Relaxed structures: WSeTe

Biaxial strain was applied to a sheet of WSeTe in its plane. Positive strain is tensile. Only the atoms relaxed in the strained cells.

A sheet of WSeTe, +1.5% biaxial strain in its plane, relaxed in PBE:
3
Lattice="3.4886 0 0 -1.7443 3.0213 0 0 0 16.5326" pbc="T T F"
Se 1.744 1.007 6.537
W 0 2.014 8.142
Te 1.744 1.007 9.994

A sheet of WSeTe, +3% biaxial strain in its plane, relaxed in PBE:
3
Lattice="3.5402 0 0 -1.7701 3.0659 0 0 0 16.5326" pbc="T T F"
Se 1.77 1.022 6.555
W 0 2.044 8.143
Te 1.77 1.022 9.974

A sheet of WSeTe, +4.5% biaxial strain in its plane, relaxed in PBE:
3
Lattice="3.5918 0 0 -1.7959 3.1106 0 0 0 16.5326" pbc="T T F"
Se 1.796 1.037 6.573
W 0 2.074 8.144
Te 1.796 1.037 9.956
